Relaxed structures: Ag

In pure Ag, one Ag atom in 36 was replaced by Al or Mo. All runs used one cell of 36 atoms, in which the atoms and the lattice relaxed.

Al substituting for Ag in Ag (P63/mmc), 1 in 36, relaxed in r2SCAN:
{"group": "P-6m2", "cell": {"a": 8.704, "c": 9.476}, "sites": [["Ag", "1b", 0, 0, 0.5], ["Ag", "1c", "1/3", "2/3", 0], ["Ag", "1d", "1/3", "2/3", 0.5], ["Ag", "1e", "2/3", "1/3", 0], ["Ag", "1f", "2/3", "1/3", 0.5], ["Ag", "6l", 0.3316, 0.0004, 0], ["Ag", "6m", 0.001, 0.3331, 0.5], ["Ag", "6n", 0.11, 0.22, 0.2463], ["Ag", "6n", 0.1108, 0.5554, 0.2499], ["Ag", "6n", 0.4449, 0.2225, 0.2507], ["Al", "1a", 0, 0, 0]]}

Al substituting for Ag in Ag (P63/mmc), 1 in 36, relaxed in PBEsol:
{"group": "P-6m2", "cell": {"a": 8.587, "c": 9.388}, "sites": [["Ag", "1b", 0, 0, 0.5], ["Ag", "1c", "1/3", "2/3", 0], ["Ag", "1d", "1/3", "2/3", 0.5], ["Ag", "1e", "2/3", "1/3", 0], ["Ag", "1f", "2/3", "1/3", 0.5], ["Ag", "6l", 0.3316, 0.0004, 0], ["Ag", "6m", 0.0007, 0.3332, 0.5], ["Ag", "6n", 0.1102, 0.2204, 0.2469], ["Ag", "6n", 0.111, 0.5555, 0.2497], ["Ag", "6n", 0.4449, 0.2225, 0.2505], ["Al", "1a", 0, 0, 0]]}

Al substituting for Ag in Ag (P63/mmc), 1 in 36, relaxed in HSE06:
{"group": "P-6m2", "cell": {"a": 8.776, "c": 9.553}, "sites": [["Ag", "1b", 0, 0, 0.5], ["Ag", "1c", "1/3", "2/3", 0], ["Ag", "1d", "1/3", "2/3", 0.5], ["Ag", "1e", "2/3", "1/3", 0], ["Ag", "1f", "2/3", "1/3", 0.5], ["Ag", "6l", 0.3315, 0.0004, 0], ["Ag", "6m", 0.001, 0.3333, 0.5], ["Ag", "6n", 0.1099, 0.2199, 0.2461], ["Ag", "6n", 0.1107, 0.5554, 0.2498], ["Ag", "6n", 0.4449, 0.2225, 0.2508], ["Al", "1a", 0, 0, 0]]}

Mo substituting for Ag in Ag (P63/mmc), 1 in 36, spin-polarized, relaxed in r2SCAN:
{"group": "P-6m2", "cell": {"a": 8.728, "c": 9.496}, "sites": [["Ag", "1b", 0, 0, 0.5], ["Ag", "1c", "1/3", "2/3", 0], ["Ag", "1d", "1/3", "2/3", 0.5], ["Ag", "1e", "2/3", "1/3", 0], ["Ag", "1f", "2/3", "1/3", 0.5], ["Ag", "6l", 0.0003, 0.334, 0], ["Ag", "6m", 0.3339, 0.0001, 0.5], ["Ag", "6n", 0.1114, 0.2228, 0.2512], ["Ag", "6n", 0.1116, 0.5558, 0.2503], ["Ag", "6n", 0.4447, 0.2224, 0.2498], ["Mo", "1a", 0, 0, 0]]}

Mo substituting for Ag in Ag (P63/mmc), 1 in 36, spin-polarized, relaxed in PBEsol:
{"group": "P-6m2", "cell": {"a": 8.607, "c": 9.372}, "sites": [["Ag", "1b", 0, 0, 0.5], ["Ag", "1c", "1/3", "2/3", 0], ["Ag", "1d", "1/3", "2/3", 0.5], ["Ag", "1e", "2/3", "1/3", 0], ["Ag", "1f", "2/3", "1/3", 0.5], ["Ag", "6l", 0.0002, 0.3322, 0], ["Ag", "6m", 0.0004, 0.3341, 0.5], ["Ag", "6n", 0.1104, 0.2209, 0.2497], ["Ag", "6n", 0.1116, 0.5558, 0.2496], ["Ag", "6n", 0.4451, 0.2226, 0.2501], ["Mo", "1a", 0, 0, 0]]}

Mo substituting for Ag in Ag (P63/mmc), 1 in 36, spin-polarized, relaxed in HSE06:
{"group": "P-6m2", "cell": {"a": 8.803, "c": 9.585}, "sites": [["Ag", "1b", 0, 0, 0.5], ["Ag", "1c", "1/3", "2/3", 0], ["Ag", "1d", "1/3", "2/3", 0.5], ["Ag", "1e", "2/3", "1/3", 0], ["Ag", "1f", "2/3", "1/3", 0.5], ["Ag", "6l", 0.0004, 0.3342, 0], ["Ag", "6m", 0.334, 0.0003, 0.5], ["Ag", "6n", 0.1116, 0.2231, 0.2516], ["Ag", "6n", 0.1116, 0.5558, 0.2504], ["Ag", "6n", 0.4445, 0.2222, 0.2497], ["Mo", "1a", 0, 0, 0]]}
